Relaxed structures: HfPtSi

In HfPtSi, every Pt atom was replaced by Ru or W. Each began in the structure of HfPtSi, and the atoms and the lattice relaxed within its symmetry.

HfPtSi (Pnma), relaxed in BEEF-vdW (VASP):
{"group": "Pnma", "cell": {"a": 6.593, "b": 3.903, "c": 7.594}, "sites": [["Hf", "4c", 0.0264, 0.25, 0.8229], ["Pt", "4c", 0.1463, 0.25, 0.4348], ["Si", "4c", 0.2405, 0.75, 0.6232]]}

HfPtSi (Pnma), relaxed in LDA (GPAW):
{"group": "Pnma", "cell": {"a": 6.483, "b": 3.843, "c": 7.456}, "sites": [["Hf", "4c", 0.0262, 0.25, 0.8228], ["Pt", "4c", 0.1449, 0.25, 0.4356], ["Si", "4c", 0.2397, 0.75, 0.6232]]}

HfRuSi (Pnma), relaxed in LDA (GPAW):
{"group": "Pnma", "cell": {"a": 6.319, "b": 4.01, "c": 7.2}, "sites": [["Hf", "4c", 0.0066, 0.25, 0.8086], ["Ru", "4c", 0.1593, 0.25, 0.439], ["Si", "4c", 0.2171, 0.75, 0.6159]]}

HfWSi (Pnma), relaxed in BEEF-vdW (VASP):
{"group": "Pnma", "cell": {"a": 6.943, "b": 3.509, "c": 8.19}, "sites": [["Hf", "4c", 0.0411, 0.25, 0.8338], ["Si", "4c", 0.2433, 0.75, 0.6404], ["W", "4c", 0.1336, 0.25, 0.4391]]}
